Computed properties of H4FePtO4 (P2/m)

H4FePtO4 was derived from H4FeNiO4 (P2/m; itself made from H2NiO2 by substitution) by replacing Ni by Pt.

How was it computed?
We optimised the atoms and lattice with plane-wave rVV10 in our DFT code, keeping the symmetry. We then ran r2SCAN+rVV10 (our DFT code) and optB86b-vdW (VASP) on the result.

Computing times, on virtual CPUs of a shared Intel Xeon (Granite Rapids) server
Method | k-points | One run
rVV10 (our DFT code) | 7×9×5 | 1.8 min on 2 CPUs
optB86b-vdW (VASP) | 7×9×5 | not given
r2SCAN+rVV10 (our DFT code) | 7×9×5 | 4.2 min on 2 CPUs
HSE06 (our DFT code) | 4×5×3 | 8.9 min on 1 CPU
One run is the wall time to compute the 10-atom cell from scratch, at fixed geometry with those k-points, plus any analysis of its bands, orbitals and charges, which differs between methods.

A machine-learned potential finds that this structure, once disturbed, distorts and gains at least 37 meV per atom. The density of states is a broadened average over interpolated bands, and can be 20% or more from the value at the Fermi level itself. Bulk H4FePtO4 was computed with parallel spins. At its relaxed geometry under rVV10, the lower of two antiparallel starts ends about 220 meV per magnetic atom higher, and no other order was tried. The geometry comes from the rVV10 functional, which tends to make lattice constants too large, by up to about 3%.

Where are the atoms?
The crystal is monoclinic (P2/m). Its primitive cell in POSCAR format:
H4FePtO4
1.0
4.3397 0 0.0375
0 3.3878 0
0.0514 0 6.1726
H O Fe Pt
4 4 1 1
Direct
0.4484 0 0.6543
0.5512 0.5 0.8256
0.4488 0.5 0.1744
0.5516 0 0.3457
0.2234 0 0.6475
0.7762 0.5 0.8076
0.2238 0.5 0.1924
0.7766 0 0.3525
0 0.5 0.5
0 0 0

What does the calculation predict?
Property | Method and value
Formation energy (eV/atom) | rVV10 gives −0.696
Spin moment per atom (μB) | rVV10 gives 0.22, r2SCAN+rVV10 gives 0.21, optB86b-vdW gives 0.23
Volume per atom (Å³) | rVV10 gives 9.07
Density of states at E_F (states/eV per atom) | rVV10 gives 0.27, r2SCAN+rVV10 gives 0.16, optB86b-vdW gives 0.38

It has no band gap in rVV10, and the states at the Fermi level are mainly Fe d and Pt d. Local-orbital LDA in the program SIESTA has no result, as it relaxes the crystal to another structure.